Monoclinic KNaCo4Se4 from first principles

The starting structure is that of KCo2S2 (I4/mmm), with half of the K replaced by Na and S replaced by Se in one ordered arrangement.

The geometry is from PBE (VASP, 450 eV cutoff) under symmetry constraints. Single-point runs followed with r2SCAN (VASP). Values from the machine-learned potential SevenNet-l3i5 follow a separate relaxation.

Computing times, on virtual CPUs of a shared server
Method | k-points | One run
PBE (VASP) | 8×8×4 | 4 min on 8 CPUs
r2SCAN (VASP) | 8×8×4 | 9 min on 16 CPUs
SevenNet-l3i5 | n/a | under 1 s on 1 CPU
One run is the wall time to compute the 10-atom cell from scratch, at fixed geometry with those k-points, plus any analysis of its bands, orbitals and charges, which differs between methods.

The density of states is a broadened average over interpolated bands, and can be 20% or more from the value at the Fermi level itself. The spins were started parallel, and another order may lie lower. The k-mesh alone can make changes of about 3% in the density of states, so its trend here is hardly resolved.

The crystal is monoclinic (C2/m). Its primitive cell in fractional coordinates:
a, b, c = 3.864, 6.988, 7.715 Å; α, β, γ = 105.48°, 90°, 106.05°
Na 0 0 0
K 0 0 0.5
Co 0.2472 0.4943 0.8752
Co 0.7477 0.4953 0.6255
Co 0.2523 0.5047 0.3745
Co 0.7528 0.5057 0.1248
Se 0.3515 0.703 0.6785
Se 0.6445 0.289 0.8286
Se 0.3555 0.711 0.1714
Se 0.6485 0.297 0.3215

Property | PBE | SevenNet-l3i5 | r2SCAN
Formation energy (eV/atom) | −0.433 | −0.472 | n/a
Spin moment per atom (μB) | 0.41 | n/a | 0.86
Volume per atom (Å³) | 19.23 | 19.33 | n/a
Bulk modulus (GPa) | n/a | 39 | n/a
Density of states at E_F (states/eV per atom) | 0.79 | n/a | 0.45

It has no band gap in PBE, and the states at the Fermi level are mainly Co d. In Quantum ESPRESSO, PBE gives a spin moment per atom of 0.46 μB.

At 0 K, SevenNet-l3i5 finds it unstable, with imaginary vibration in a supercell of 40 atoms (down to 40i cm⁻¹).